Relaxed structures: Cd2SSe

In Cd2SSe, every Cd atom was replaced by Mg, Cu or Hg. Each began in the structure of Cd2SSe, and the atoms and the lattice relaxed within its symmetry.

Cu2SSe (P3m1), relaxed in PBE (GPAW):
{"group": "P3m1", "cell": {"a": 3.712, "c": 6.476}, "sites": [["Cu", "1b", "1/3", "2/3", 0.9745], ["Cu", "1c", "2/3", "1/3", 0.5098], ["S", "1b", "1/3", "2/3", 0.6283], ["Se", "1c", "2/3", "1/3", 0.1375]]}

Hg2SSe (P3m1), held on the lattice of Cd2SSe, relaxed in PBE (GPAW):
{"group": "P3m1", "cell": {"a": 4.279, "c": 6.987}, "sites": [["Hg", "1b", "1/3", "2/3", 0.9892], ["Hg", "1c", "2/3", "1/3", 0.5113], ["S", "1b", "1/3", "2/3", 0.6219], ["Se", "1c", "2/3", "1/3", 0.1276]]}
